Relaxed structures: GeSi5N8

A uniaxial stress strained GeSi5N8 along [010]. Positive strain is tensile. Indices refer to the conventional cell of the ordered crystal (Pm). On the hexagonal axes of the simpler crystal in which Si and Ge aren't told apart, [010] is of the type <0001>. The atoms and the rest of the lattice relaxed, so that the only stress is the imposed one.

GeSi5N8 (Pm), -3% uniaxial strain along [010], relaxed in PBE (VASP):
{"group": "Pm", "cell": {"a": 7.761, "b": 2.866, "c": 7.785, "beta": 119.83}, "sites": [["Ge", "1b", 0.7684, 0.5, 0.1743], ["N", "1a", 0.3277, 0, 0.2998], ["N", "1a", 0.3338, 0, 0.668], ["N", "1a", 0.6957, 0, 0.0148], ["N", "1a", 0.9721, 0, 0.6725], ["N", "1b", 0.0394, 0.5, 0.3406], ["N", "1b", 0.3026, 0.5, 0.9725], ["N", "1b", 0.6627, 0.5, 0.3397], ["N", "1b", 0.6657, 0.5, 0.693], ["Si", "1a", 0.1806, 0, 0.4118], ["Si", "1a", 0.2326, 0, 0.8254], ["Si", "1a", 0.5892, 0, 0.761], ["Si", "1b", 0.4047, 0.5, 0.2317], ["Si", "1b", 0.825, 0.5, 0.5948]]}
